Relaxed structures: Ge2Si3

In Ge2Si3, one Si atom in 18 (site 3 of 6) was replaced by Ga or In. All runs used one cell of 30 atoms, in which the atoms and the lattice relaxed.

Ga substituting for Si (site 3 of 6) in Ge2Si3 (Cm), 1 in 18, relaxed in PBEsol (GPAW):
30
Lattice="-6.5034 -5.869 -0.0129 -6.5034 5.869 -0.0129 4.7132 0 -8.3545" pbc="T T T"
Si -3.575 -3.917 -7.542
Si -3.608 0 -7.515
Si -3.575 3.917 -7.542
Ge -1.199 -3.893 -7.126
Ge -1.232 0 -7.122
Ge -1.199 3.893 -7.126
Si -0.582 -1.937 -5.863
Si -7.1 0 -5.894
Si -0.582 1.937 -5.863
Si -4.76 -3.928 -5.5
Si -4.793 0 -5.478
Si -4.76 3.928 -5.5
Ge -4.202 -1.969 -4.222
Ge 2.342 0 -4.194
Ge -4.202 1.969 -4.222
Ge -1.785 -1.952 -3.783
Ge -8.251 0 -3.786
Ge -1.785 1.952 -3.783
Ge -7.665 -1.973 -2.459
Ge -7.665 1.973 -2.459
Ge -1.142 0 -2.45
Si -5.301 -1.99 -2.085
Si -11.776 0 -2.084
Si -5.301 1.99 -2.085
Si -4.704 -3.917 -0.872
Ga -4.694 0 -0.875
Si -4.704 3.917 -0.872
Si -8.896 -1.957 -0.383
Si -2.349 0 -0.373
Si -8.896 1.957 -0.383

In substituting for Si (site 3 of 6) in Ge2Si3 (Cm), 1 in 18, relaxed in PBEsol (GPAW):
30
Lattice="-6.5329 -5.8924 -0.013 -6.5329 5.8924 -0.013 4.7345 0 -8.3879" pbc="T T T"
Si -3.568 -3.925 -7.569
Si -3.568 3.925 -7.569
Si -3.655 0 -7.53
Ge -1.193 -3.896 -7.146
Ge -1.193 3.896 -7.146
Ge -1.299 0 -7.048
Si -0.578 -1.95 -5.858
Si -7.149 0 -5.92
Si -0.578 1.95 -5.858
Si -4.772 -3.962 -5.533
Si -4.847 0 -5.499
Si -4.772 3.962 -5.533
Ge -4.226 -1.984 -4.272
Ge -4.226 1.984 -4.272
Ge 2.372 0 -4.208
Ge -1.81 -1.962 -3.792
Ge -8.28 0 -3.798
Ge -1.81 1.962 -3.792
Ge -7.723 -1.988 -2.47
Ge -1.12 0 -2.482
Ge -7.723 1.988 -2.47
Si -5.358 -2.091 -2.157
Si -5.358 2.091 -2.157
Si -11.813 0 -2.098
Si -4.722 -3.948 -0.87
In -4.714 0 -0.877
Si -4.722 3.948 -0.87
Si -8.935 -1.966 -0.379
Si -2.243 0 -0.366
Si -8.935 1.966 -0.379
